Relaxed structures: CdHg3Se2Te2

Films of CdHg3Se2Te2 with (11-20) faces were cut to different thicknesses. Each has the bulk's composition, and bare surfaces. Indices refer to the conventional cell of the ordered crystal (R3m). The in-plane lattice was held at the bulk's, and all atoms relaxed.

CdHg3Se2Te2 (R3m), relaxed in PBEsol:
{"group": "R3m", "cell": {"a": 4.467, "c": 43.695}, "sites": [["Cd", "3a", 0, 0, 0.745], ["Hg", "3a", 0, 0, 0.2547], ["Hg", "3a", 0, 0, 0.5003], ["Hg", "3a", 0, 0, 0.9999], ["Se", "3a", 0, 0, 0.0612], ["Se", "3a", 0, 0, 0.3152], ["Te", "3a", 0, 0, 0.5642], ["Te", "3a", 0, 0, 0.8096]]}

The (11-20) surface of CdHg3Se2Te2 (R3m), 4.5 Å film, relaxed in r2SCAN:
16
Lattice="14.9235 -0.0001 0 -1.3612 7.6871 0 0 0 15.2336" pbc="T T F"
Te 7.589 5.438 6.146
Te 3.412 7.453 6.107
Se 0.734 1.721 6.371
Se 11.685 3.515 6.433
Cd 10.166 5.476 7.248
Hg 5.992 7.498 7.198
Hg 3.221 1.76 7.282
Hg 14.159 3.651 7.329
Hg 13.478 7.495 7.905
Cd 10.847 1.632 7.985
Hg 6.673 3.655 8.035
Hg 2.541 5.603 7.952
Se 11.004 7.359 8.801
Se 0.054 5.565 8.862
Te 8.27 1.595 9.088
Te 4.093 3.609 9.126

The (11-20) surface of CdHg3Se2Te2 (R3m), 4.5 Å film, relaxed in PBEsol:
16
Lattice="14.7915 0 0 -1.3491 7.6187 0 0 0 15.2336" pbc="T T F"
Te 3.387 7.38 6.125
Te 7.529 5.393 6.156
Se 0.723 1.694 6.373
Se 11.576 3.492 6.42
Hg 5.946 7.433 7.199
Hg 3.186 1.741 7.275
Hg 14.029 3.615 7.317
Cd 10.08 5.441 7.254
Hg 13.354 7.425 7.917
Cd 10.755 1.632 7.98
Hg 6.621 3.623 8.034
Hg 2.511 5.55 7.958
Se 10.902 7.302 8.814
Se 0.048 5.503 8.861
Te 8.203 1.584 9.078
Te 4.061 3.57 9.109

The (11-20) surface of CdHg3Se2Te2 (R3m), 6.7 Å film, relaxed in r2SCAN:
24
Lattice="14.9235 -0.0001 0 -1.3612 7.6871 0 0 0 17.4671" pbc="T T F"
Te 7.577 5.262 6.182
Te 3.259 7.155 6.175
Se 0.598 1.496 6.409
Se 11.592 3.419 6.47
Hg 3.158 1.689 6.949
Hg 5.93 7.398 6.873
Cd 10.224 5.561 7.017
Hg 14.127 3.601 7.064
Hg 0.147 0.269 8.734
Te 8.245 1.572 8.734
Cd 11.059 2.101 8.734
Te 4.154 3.573 8.734
Hg 7.036 4.204 8.734
Se 0.025 5.499 8.734
Hg 2.73 6.079 8.734
Se 10.989 7.393 8.734
Hg 14.127 3.601 10.403
Cd 10.224 5.561 10.45
Hg 3.158 1.689 10.518
Hg 5.93 7.398 10.594
Se 11.592 3.419 10.997
Se 0.598 1.496 11.058
Te 7.577 5.262 11.285
Te 3.259 7.155 11.293

The (11-20) surface of CdHg3Se2Te2 (R3m), 6.7 Å film, relaxed in PBEsol:
24
Lattice="14.7915 0 0 -1.3491 7.6187 0 0 0 17.4671" pbc="T T F"
Te 7.508 5.207 6.208
Te 3.24 7.092 6.2
Se 0.59 1.481 6.425
Se 11.488 3.389 6.476
Hg 5.891 7.334 6.896
Hg 3.127 1.67 6.968
Cd 10.125 5.509 7.049
Hg 14.002 3.573 7.086
Hg 0.134 0.258 8.734
Te 8.185 1.567 8.734
Cd 10.966 2.106 8.734
Te 4.118 3.547 8.734
Hg 6.949 4.139 8.734
Se 0.033 5.459 8.734
Hg 2.705 6.018 8.734
Se 10.893 7.343 8.734
Hg 14.002 3.573 10.381
Cd 10.125 5.509 10.418
Hg 3.127 1.67 10.499
Hg 5.891 7.334 10.571
Se 0.59 1.481 11.042
Se 11.488 3.389 10.992
Te 7.508 5.207 11.259
Te 3.24 7.092 11.267

The (11-20) surface of CdHg3Se2Te2 (R3m), 8.9 Å film, relaxed in r2SCAN:
32
Lattice="14.9235 -0.0001 0 -1.3612 7.6871 0 0 0 19.7007" pbc="T T F"
Te 7.6 5.39 6.041
Te 3.361 7.358 5.997
Se 0.607 1.61 6.396
Se 11.63 3.433 6.502
Hg 5.983 7.457 7.015
Hg 3.151 1.676 7.121
Cd 10.148 5.471 7.193
Hg 14.096 3.613 7.349
Hg 2.6 5.741 8.089
Hg 6.757 3.891 8.215
Hg -1.299 7.572 8.242
Cd 11.026 1.974 8.599
Te 8.225 1.563 8.926
Se 10.984 7.307 8.856
Te 4.058 3.518 8.955
Se 0.067 5.45 8.956
Se 0.747 1.607 10.745
Te 3.377 7.362 10.746
Se 11.665 3.463 10.844
Te 7.544 5.407 10.775
Cd 10.346 5.818 11.102
Hg 7.438 0.048 11.486
Hg -0.618 3.729 11.459
Hg 3.28 1.898 11.612
Hg 13.416 7.457 12.352
Cd 10.828 1.628 12.507
Hg 2.471 5.52 12.58
Hg 6.664 3.613 12.685
Se 10.95 7.276 13.199
Se -0.074 5.454 13.305
Te 8.281 1.546 13.659
Te 4.042 3.515 13.703

The (11-20) surface of CdHg3Se2Te2 (R3m), 8.9 Å film, relaxed in PBEsol:
32
Lattice="14.7915 0 0 -1.3491 7.6187 0 0 0 19.7007" pbc="T T F"
Te 7.539 5.301 6.096
Te 3.306 7.226 6.057
Se 0.586 1.562 6.427
Se 11.528 3.412 6.508
Hg 5.912 7.353 7.004
Hg 3.109 1.636 7.11
Cd 10.07 5.435 7.222
Hg 13.988 3.578 7.337
Hg 6.748 3.891 8.333
Hg 2.606 5.768 8.283
Hg -1.301 7.592 8.403
Cd 10.927 1.984 8.602
Te 8.159 1.52 8.898
Te 4.034 3.46 8.934
Se 10.865 7.263 8.882
Se 0.043 5.398 8.967
Se 0.718 1.589 10.734
Se 11.539 3.453 10.819
Te 7.484 5.329 10.803
Te 3.36 7.269 10.767
Cd 10.253 5.793 11.099
Hg -0.627 3.783 11.297
Hg 7.423 0.082 11.367
Hg 3.281 1.958 11.418
Hg 13.314 7.388 12.364
Cd 10.745 1.626 12.479
Hg 2.435 5.445 12.591
Hg 6.587 3.543 12.697
Se 10.854 7.221 13.193
Se -0.089 5.371 13.274
Te 8.213 1.492 13.605
Te 3.981 3.417 13.644

The (11-20) surface of CdHg3Se2Te2 (R3m), 11.2 Å film, relaxed in r2SCAN:
40
Lattice="14.9235 -0.0001 0 -1.3612 7.6871 0 0 0 21.9342" pbc="T T F"
Te 3.256 7.141 6.034
Te 7.611 5.263 6.078
Se 0.531 1.475 6.443
Se 11.585 3.398 6.543
Hg 5.909 7.328 6.832
Hg 3.099 1.58 6.937
Hg 14.097 3.564 7.229
Cd 10.174 5.495 7.161
Hg 6.917 3.993 8.476
Hg 2.656 5.928 8.486
Hg 0.068 0.153 8.683
Te 8.238 1.487 8.678
Cd 11.041 2.024 8.732
Te 4.092 3.489 8.669
Se -0.001 5.455 8.833
Se 10.956 7.334 8.834
Hg 7.441 0.02 10.967
Se 0.655 1.536 10.967
Hg 3.324 2.032 10.967
Se 11.617 3.44 10.967
Hg -0.625 3.9 10.967
Te 7.568 5.29 10.967
Cd 10.372 5.84 10.967
Te 3.298 7.23 10.967
Se -0.001 5.455 13.101
Se 10.956 7.334 13.1
Cd 11.041 2.024 13.202
Hg 0.068 0.153 13.251
Te 8.238 1.487 13.256
Te 4.092 3.489 13.265
Hg 2.656 5.928 13.448
Hg 6.917 3.993 13.458
Hg 14.097 3.564 14.705
Cd 10.174 5.495 14.774
Hg 3.099 1.58 14.998
Hg 5.909 7.328 15.102
Se 11.585 3.398 15.391
Se 0.531 1.475 15.491
Te 7.611 5.263 15.856
Te 3.256 7.141 15.9

The (11-20) surface of CdHg3Se2Te2 (R3m), 11.2 Å film, relaxed in PBEsol:
40
Lattice="14.7915 0 0 -1.3491 7.6187 0 0 0 21.9342" pbc="T T F"
Te 7.546 5.209 6.126
Te 3.236 7.077 6.081
Se 0.523 1.463 6.478
Se 11.477 3.369 6.57
Hg 5.869 7.265 6.87
Hg 3.071 1.566 6.969
Cd 10.08 5.449 7.21
Hg 13.968 3.537 7.263
Hg 6.845 3.95 8.506
Hg 2.635 5.87 8.515
Hg 0.066 0.146 8.706
Te 8.169 1.479 8.704
Te 4.058 3.456 8.696
Cd 10.941 2.017 8.75
Se 0.005 5.409 8.857
Se 10.86 7.28 8.86
Hg 7.381 0.018 10.967
Se 0.651 1.519 10.967
Hg 3.29 2.003 10.967
Se 11.513 3.414 10.967
Hg -0.623 3.862 10.967
Te 7.496 5.239 10.967
Cd 10.269 5.788 10.967
Te 3.276 7.162 10.967
Se 0.005 5.409 13.077
Se 10.86 7.28 13.074
Hg 0.066 0.146 13.228
Te 8.169 1.479 13.23
Cd 10.941 2.017 13.184
Te 4.058 3.456 13.238
Hg 6.845 3.95 13.428
Hg 2.635 5.87 13.42
Hg 13.968 3.537 14.671
Cd 10.08 5.449 14.724
Hg 3.071 1.566 14.965
Hg 5.869 7.265 15.064
Se 11.477 3.369 15.365
Se 0.523 1.463 15.456
Te 7.546 5.209 15.808
Te 3.236 7.077 15.853
